Crystal record: SrAu3Ni2 (P6/mmm)

This crystal was built from BaRh3Ni2 (P6/mmm) by replacing Rh by Au, then replacing Ba by Sr.

Method
r2SCAN: meta-GGA DFT (our DFT code), gave the structure
HSE06: hybrid DFT (our DFT code), relaxed for itself
PBEsol: plane-wave DFT (our DFT code), relaxed for itself
PBEsol+SOC: plane-wave DFT (VASP), at the r2SCAN geometry

Computing times, on virtual CPUs of a shared AMD EPYC server
Method | k-points | One run
r2SCAN (our DFT code) | 8×8×10 | 97 s on 1 CPU
PBEsol (our DFT code) | 8×8×10 | 60 s on 1 CPU
PBEsol+SOC (VASP) | 8×8×10 | not given
MS1 (VASP) | 8×8×10 | not given
r2SCAN+rVV10 (our DFT code) | 8×8×10 | 66 s on 1 CPU
HSE06 (our DFT code) | 7×7×8 | 82 s on 12 CPUs
RPA@PBEsol (VASP) | n/a | not given
PBEsol+DMFT (w2dynamics) | 12×10×10 | not given
One run is the wall time to compute the 6-atom cell from scratch, at fixed geometry with those k-points, plus any analysis of its bands, orbitals and charges, which differs between methods. The RPA's time for a cell covers about twenty starts of its program, on the primitive cell and several k-meshes, which count as one run. DMFT's k-points and times are for primitive cells, which can have fewer atoms, and one run covers its bands and all the iterations of its loop.

r2SCAN tends to overstate a metal's moments. HSE06 tends to make a metal's bands too wide and its moments too large, so a GGA is often nearer to measurement. The density of states is a broadened average over interpolated bands, and can be 20% or more from the value at the Fermi level itself. The spins were started parallel, and another order may lie lower. A review of the runs doubts the density of states and spin moment per atom from HSE06 (our DFT code), as the run may have ended in a false, metastable or unconverged electronic or spin state.

Structure
Hexagonal, P6/mmm (No. 191), with a = 5.574 Å, c = 4.096 Å
Ni 2c (1/3, 2/3, 0)
Au 3g (0, 1/2, 1/2)
Sr 1a (0, 0, 0)

Properties
Property | r2SCAN | HSE06 | PBEsol | PBEsol+SOC
Formation energy (eV/atom) | −0.281 | −0.248 | −0.272 | n/a
Spin moment per atom (μB) | 0.08 | 0.16 | 0.04 | 0.04
Volume per atom (Å³) | 18.37 | 18.73 | 17.93 | n/a
Bulk modulus (GPa) | 117 | n/a | 125 | n/a
Density of states at E_F (states/eV per atom) | 0.49 | 0.48 | 0.61 | 0.65
Shear modulus (GPa) | 49 | n/a | 52 | n/a
Debye temperature from elasticity (K) | 255 | n/a | 262 | n/a
Highest phonon at Γ (cm⁻¹) | n/a | n/a | 253 | n/a

It has no band gap in r2SCAN, and the states at the Fermi level are mainly Ni d. It has none in HSE06 either. Dynamical mean-field theory (PBEsol+DMFT in w2dynamics; U = 8.5 eV and J = 0.93 eV on Ni d) describes the paramagnet at 600 K. Such results depend on U and J. The paramagnet is a Fermi liquid. It has a mass enhancement of 2.1 and no large unscreened d moment.

Stability
At 0 K, PBEsol finds no imaginary vibration at the zone centre, though HSE06 finds it unstable against strain. The RPA's numerical error is about 5 meV per atom in a crystal with a clear gap and 15 in one without, or at times three times that, so it doesn't resolve smaller differences. Its formation energies count from magnetic elements whose own energies can be 0.1 to 0.2 eV per atom off. In RPA@PBEsol (VASP), at the r2SCAN geometry and so with some strain energy, this crystal's formation energy from the elements is −0.248 eV/atom.